Relaxed structures: Ca2MgCu2

One point defect at a time was put into Ca2MgCu2: Ca vacancy; Cu vacancy. The perfect cell has 30 atoms. Its lattice was held, and the atoms relaxed.

Ca2MgCu2 (P-3m1), relaxed in r2SCAN:
{"group": "P-3m1", "cell": {"a": 4.376, "c": 7.937}, "sites": [["Ca", "2d", "1/3", "2/3", 0.2985], ["Cu", "2d", "1/3", "2/3", 0.9372], ["Mg", "1a", 0, 0, 0]]}

Ca2MgCu2 (P-3m1), relaxed in PBEsol:
{"group": "P-3m1", "cell": {"a": 4.362, "c": 7.696}, "sites": [["Ca", "2d", "1/3", "2/3", 0.3012], ["Cu", "2d", "1/3", "2/3", 0.9327], ["Mg", "1a", 0, 0, 0]]}

Ca2MgCu2 (P-3m1), relaxed in r2SCAN+rVV10:
{"group": "P-3m1", "cell": {"a": 4.361, "c": 7.87}, "sites": [["Ca", "2d", "1/3", "2/3", 0.3002], ["Cu", "2d", "1/3", "2/3", 0.9362], ["Mg", "1a", 0, 0, 0]]}

A neutral Ca vacancy in Ca2MgCu2 (P-3m1), 30-atom cell, relaxed in r2SCAN:
{"group": "P31m", "cell": {"a": 7.579, "c": 15.873}, "sites": [["Ca", "1a", 0, 0, 0.6482], ["Ca", "2b", "1/3", "2/3", 0.1518], ["Ca", "2b", "1/3", "2/3", 0.6471], ["Ca", "3c", 0, 0.3285, 0.3481], ["Ca", "3c", 0, 0.3343, 0.8523], ["Cu", "1a", 0, 0, 0.4661], ["Cu", "1a", 0, 0, 0.9695], ["Cu", "2b", "1/3", "2/3", 0.4651], ["Cu", "2b", "1/3", "2/3", 0.9732], ["Cu", "3c", 0, 0.3332, 0.5289], ["Cu", "3c", 0, 0.3458, 0.0302], ["Mg", "3c", 0, 0.6665, 0.4971], ["Mg", "3c", 0, 0.6771, 0.0074]]}

A neutral Ca vacancy in Ca2MgCu2 (P-3m1), 30-atom cell, relaxed in PBEsol:
{"group": "P31m", "cell": {"a": 7.556, "c": 15.393}, "sites": [["Ca", "1a", 0, 0, 0.6482], ["Ca", "2b", "1/3", "2/3", 0.1542], ["Ca", "2b", "1/3", "2/3", 0.6465], ["Ca", "3c", 0, 0.3231, 0.3433], ["Ca", "3c", 0, 0.3317, 0.8538], ["Cu", "1a", 0, 0, 0.4641], ["Cu", "1a", 0, 0, 0.9805], ["Cu", "2b", "1/3", "2/3", 0.4592], ["Cu", "2b", "1/3", "2/3", 0.9715], ["Cu", "3c", 0, 0.3319, 0.528], ["Cu", "3c", 0, 0.339, 0.0362], ["Mg", "3c", 0, 0.6648, 0.4945], ["Mg", "3c", 0, 0.6709, 0.009]]}

A neutral Ca vacancy in Ca2MgCu2 (P-3m1), 30-atom cell, relaxed in r2SCAN+rVV10:
{"group": "P31m", "cell": {"a": 7.553, "c": 15.739}, "sites": [["Ca", "1a", 0, 0, 0.3512], ["Ca", "2b", "1/3", "2/3", 0.3527], ["Ca", "2b", "1/3", "2/3", 0.8468], ["Ca", "3c", 0, 0.6652, 0.1479], ["Ca", "3c", 0, 0.6736, 0.6537], ["Cu", "1a", 0, 0, 0.0303], ["Cu", "1a", 0, 0, 0.5343], ["Cu", "2b", "1/3", "2/3", 0.0266], ["Cu", "2b", "1/3", "2/3", 0.5364], ["Cu", "3c", 0, 0.654, 0.9685], ["Cu", "3c", 0, 0.6672, 0.4715], ["Mg", "3c", 0, 0.3226, 0.9913], ["Mg", "3c", 0, 0.3341, 0.5036]]}

A neutral Cu vacancy in Ca2MgCu2 (P-3m1), 30-atom cell, relaxed in r2SCAN:
{"group": "P31m", "cell": {"a": 7.579, "c": 15.873}, "sites": [["Ca", "1a", 0, 0, 0.1542], ["Ca", "1a", 0, 0, 0.6547], ["Ca", "2b", "1/3", "2/3", 0.1474], ["Ca", "2b", "1/3", "2/3", 0.6519], ["Ca", "3c", 0, 0.3326, 0.8517], ["Ca", "3c", 0, 0.373, 0.3475], ["Cu", "1a", 0, 0, 0.9722], ["Cu", "2b", "1/3", "2/3", 0.4718], ["Cu", "2b", "1/3", "2/3", 0.9675], ["Cu", "3c", 0, 0.3318, 0.0321], ["Cu", "3c", 0, 0.3749, 0.5321], ["Mg", "3c", 0, 0.6657, 0.0005], ["Mg", "3c", 0, 0.7187, 0.4946]]}

A neutral Cu vacancy in Ca2MgCu2 (P-3m1), 30-atom cell, relaxed in PBEsol:
{"group": "P31m", "cell": {"a": 7.556, "c": 15.393}, "sites": [["Ca", "1a", 0, 0, 0.1558], ["Ca", "1a", 0, 0, 0.6547], ["Ca", "2b", "1/3", "2/3", 0.1483], ["Ca", "2b", "1/3", "2/3", 0.6538], ["Ca", "3c", 0, 0.3318, 0.8502], ["Ca", "3c", 0, 0.3752, 0.3465], ["Cu", "1a", 0, 0, 0.9702], ["Cu", "2b", "1/3", "2/3", 0.4705], ["Cu", "2b", "1/3", "2/3", 0.9648], ["Cu", "3c", 0, 0.3315, 0.0341], ["Cu", "3c", 0, 0.3733, 0.5348], ["Mg", "3c", 0, 0.6655, 0.0003], ["Mg", "3c", 0, 0.7168, 0.4936]]}

A neutral Cu vacancy in Ca2MgCu2 (P-3m1), 30-atom cell, relaxed in r2SCAN+rVV10:
{"group": "P31m", "cell": {"a": 7.553, "c": 15.739}, "sites": [["Ca", "1a", 0, 0, 0.3447], ["Ca", "1a", 0, 0, 0.8448], ["Ca", "2b", "1/3", "2/3", 0.3472], ["Ca", "2b", "1/3", "2/3", 0.852], ["Ca", "3c", 0, 0.6273, 0.6532], ["Ca", "3c", 0, 0.6674, 0.149], ["Cu", "1a", 0, 0, 0.0282], ["Cu", "2b", "1/3", "2/3", 0.0331], ["Cu", "2b", "1/3", "2/3", 0.5284], ["Cu", "3c", 0, 0.6244, 0.4674], ["Cu", "3c", 0, 0.6683, 0.9674], ["Mg", "3c", 0, 0.2802, 0.5058], ["Mg", "3c", 0, 0.3343, 0.9995]]}
